Relaxed structures: TiNbCN

In TiNbCN, every Ti atom was replaced by Si, Cr or Zr. Each began in the structure of TiNbCN, and the atoms and the lattice relaxed within its symmetry.

ZrNbCN (R3m), held on the lattice of TiNbCN, relaxed in PBEsol (Quantum ESPRESSO):
{"group": "R3m", "cell": {"a": 3.059, "c": 15.108}, "sites": [["C", "3a", 0, 0, 0.7469], ["N", "3a", 0, 0, 0.2527], ["Nb", "3a", 0, 0, 0.0015], ["Zr", "3a", 0, 0, 0.499]]}
